Trigonal ZrWSi2O8 from first principles

This crystal was built from SnGeSi2O8 (P3m1; itself made from SiO2 by substitution) by replacing Sn by Zr, then replacing Ge by W.

Structure relaxed by PBEsol in the program VASP. Relaxed separately: the machine-learned potential PET-MAD-S 1.6.

Computing times, on virtual CPUs of a shared server
Method | k-points | One run
PBEsol (VASP) | 5×5×3 | 4 min on 1 CPU
PET-MAD-S 1.6 | n/a | under 1 s on 1 CPU
One run is the wall time to compute the 12-atom cell from scratch, at fixed geometry with those k-points, plus any analysis of its bands, orbitals and charges, which differs between methods.

data_ZrWSi2O8
_symmetry_space_group_name_H-M 'P3m1'
_symmetry_Int_Tables_number 156
_cell_length_a 5.81
_cell_length_b 5.81
_cell_length_c 9.329
_cell_angle_alpha 90
_cell_angle_beta 90
_cell_angle_gamma 120
loop_
_atom_site_label
_atom_site_fract_x
_atom_site_fract_y
_atom_site_fract_z
O1 0.1521 0.3043 0.022
O2 0.1525 0.3051 0.4832
O3 0.3333 0.6667 0.7389
O4 0 0 0.2532
Si1 0 0 0.4256
Si2 0 0 0.079
W1 0.3333 0.6667 0.5383
Zr1 0.3333 0.6667 0.9494

Zr has 4 O at 1.95 to 1.96 Å; Si has 4 O at 1.61 to 1.63 Å; W has 4 O at 1.87 to 1.89 Å.

Method | Formation energy (eV/atom) | Volume per atom (Å³)
PBEsol | −2.458 | 22.73
PET-MAD-S 1.6 | n/a | 22.29

It has no band gap in PBEsol.

At 0 K, PET-MAD-S 1.6 finds it unstable, with imaginary vibration at the zone centre (down to 131i cm⁻¹).